Relaxed structures: Rh4Al

The amount of Sn in Rh4Al was varied, by putting it in place of one Al atom in cells of 30 and 20 atoms. In each cell the atoms and the lattice relaxed.

Rh4Al (I4/m), relaxed in PBEsol:
{"group": "I4/m", "cell": {"a": 5.958, "c": 3.805}, "sites": [["Al", "2a", 0, 0, 0], ["Rh", "8h", 0.1025, 0.6975, 0.5]]}

Rh4Al (I4/m), relaxed in r2SCAN+D3(BJ):
{"group": "I4/m", "cell": {"a": 5.954, "c": 3.809}, "sites": [["Al", "2a", 0, 0, 0], ["Rh", "8h", 0.1025, 0.6979, 0.5]]}

Rh4Al (I4/m), relaxed in HSE06:
{"group": "I4/m", "cell": {"a": 5.95, "c": 3.816}, "sites": [["Al", "2a", 0, 0, 0], ["Rh", "8h", 0.1016, 0.696, 0.5]]}

Sn substituting for Al in Rh4Al (I4/m), 16.7% Sn, relaxed in r2SCAN:
{"group": "C2/m", "cell": {"a": 8.493, "b": 11.547, "c": 8.491, "beta": 90.02}, "sites": [["Al", "2d", 0, 0.5, 0.5], ["Al", "4g", 0, 0.3331, 0], ["Al", "4h", 0, 0.1662, 0.5], ["Rh", "4i", 0.1007, 0, 0.6947], ["Rh", "4i", 0.1016, 0.5, 0.2053], ["Rh", "4i", 0.1945, 0.5, 0.8997], ["Rh", "4i", 0.2057, 0, 0.398], ["Rh", "8j", 0.0988, 0.3332, 0.7016], ["Rh", "8j", 0.1019, 0.1685, 0.2073], ["Rh", "8j", 0.2031, 0.3334, 0.4012], ["Rh", "8j", 0.2058, 0.1687, 0.8979], ["Sn", "2a", 0, 0, 0]]}

Sn substituting for Al in Rh4Al (I4/m), 16.7% Sn, relaxed in PBEsol:
{"group": "C2/m", "cell": {"a": 8.461, "b": 11.484, "c": 8.457, "beta": 90.03}, "sites": [["Al", "2d", 0, 0.5, 0.5], ["Al", "4g", 0, 0.333, 0], ["Al", "4h", 0, 0.1663, 0.5], ["Rh", "4i", 0.1009, 0, 0.6952], ["Rh", "4i", 0.1015, 0.5, 0.205], ["Rh", "4i", 0.195, 0.5, 0.8994], ["Rh", "4i", 0.2054, 0, 0.3982], ["Rh", "8j", 0.0989, 0.3332, 0.7016], ["Rh", "8j", 0.102, 0.1684, 0.2071], ["Rh", "8j", 0.2031, 0.3334, 0.401], ["Rh", "8j", 0.2056, 0.1686, 0.8979], ["Sn", "2a", 0, 0, 0]]}

Sn substituting for Al in Rh4Al (I4/m), 16.7% Sn, relaxed in r2SCAN+D3(BJ):
{"group": "C2/m", "cell": {"a": 8.455, "b": 11.496, "c": 8.452, "beta": 90.02}, "sites": [["Al", "2d", 0, 0.5, 0.5], ["Al", "4g", 0, 0.333, 0], ["Al", "4h", 0, 0.1662, 0.5], ["Rh", "4i", 0.1006, 0, 0.6947], ["Rh", "4i", 0.1015, 0.5, 0.2051], ["Rh", "4i", 0.1944, 0.5, 0.8998], ["Rh", "4i", 0.2055, 0, 0.3981], ["Rh", "8j", 0.0986, 0.3332, 0.7015], ["Rh", "8j", 0.1018, 0.1685, 0.2071], ["Rh", "8j", 0.203, 0.3334, 0.4013], ["Rh", "8j", 0.2056, 0.1687, 0.8981], ["Sn", "2a", 0, 0, 0]]}

Sn substituting for Al in Rh4Al (I4/m), 16.7% Sn, relaxed in HSE06:
{"group": "C2/m", "cell": {"a": 8.451, "b": 11.512, "c": 8.45, "beta": 90.0}, "sites": [["Al", "2d", 0, 0.5, 0.5], ["Al", "4g", 0, 0.3331, 0], ["Al", "4h", 0, 0.1661, 0.5], ["Rh", "4i", 0.1015, 0, 0.3047], ["Rh", "4i", 0.1025, 0.5, 0.7946], ["Rh", "4i", 0.1946, 0.5, 0.101], ["Rh", "4i", 0.2062, 0, 0.6031], ["Rh", "8j", 0.0996, 0.3333, 0.2979], ["Rh", "8j", 0.1029, 0.1685, 0.7922], ["Rh", "8j", 0.2034, 0.3333, 0.5998], ["Rh", "8j", 0.2065, 0.1686, 0.103], ["Sn", "2a", 0, 0, 0]]}

Sn substituting for Al in Rh4Al (I4/m), 25% Sn, relaxed in r2SCAN:
{"group": "I4/m", "cell": {"a": 8.513, "c": 7.714}, "sites": [["Al", "2b", 0, 0, 0.5], ["Al", "4d", 0, 0.5, 0.25], ["Rh", "8h", 0.0997, 0.3035, 0], ["Rh", "8h", 0.1011, 0.2963, 0.5], ["Rh", "16i", 0.1012, 0.7942, 0.2535], ["Sn", "2a", 0, 0, 0]]}

Sn substituting for Al in Rh4Al (I4/m), 25% Sn, relaxed in PBEsol:
{"group": "I4/m", "cell": {"a": 8.48, "c": 7.67}, "sites": [["Al", "2b", 0, 0, 0.5], ["Al", "4d", 0, 0.5, 0.25], ["Rh", "8h", 0.1, 0.303, 0], ["Rh", "8h", 0.1011, 0.2965, 0.5], ["Rh", "16i", 0.1013, 0.7944, 0.2533], ["Sn", "2a", 0, 0, 0]]}

Sn substituting for Al in Rh4Al (I4/m), 25% Sn, relaxed in r2SCAN+D3(BJ):
{"group": "I4/m", "cell": {"a": 8.474, "c": 7.678}, "sites": [["Al", "2b", 0, 0, 0.5], ["Al", "4d", 0, 0.5, 0.25], ["Rh", "8h", 0.0996, 0.3034, 0], ["Rh", "8h", 0.101, 0.2966, 0.5], ["Rh", "16i", 0.1011, 0.7944, 0.2535], ["Sn", "2a", 0, 0, 0]]}

Sn substituting for Al in Rh4Al (I4/m), 25% Sn, relaxed in HSE06:
{"group": "I4/m", "cell": {"a": 8.469, "c": 7.692}, "sites": [["Al", "2b", 0, 0, 0.5], ["Al", "4d", 0, 0.5, 0.25], ["Rh", "8h", 0.1002, 0.3034, 0], ["Rh", "8h", 0.1018, 0.2955, 0.5], ["Rh", "16i", 0.102, 0.7939, 0.2532], ["Sn", "2a", 0, 0, 0]]}
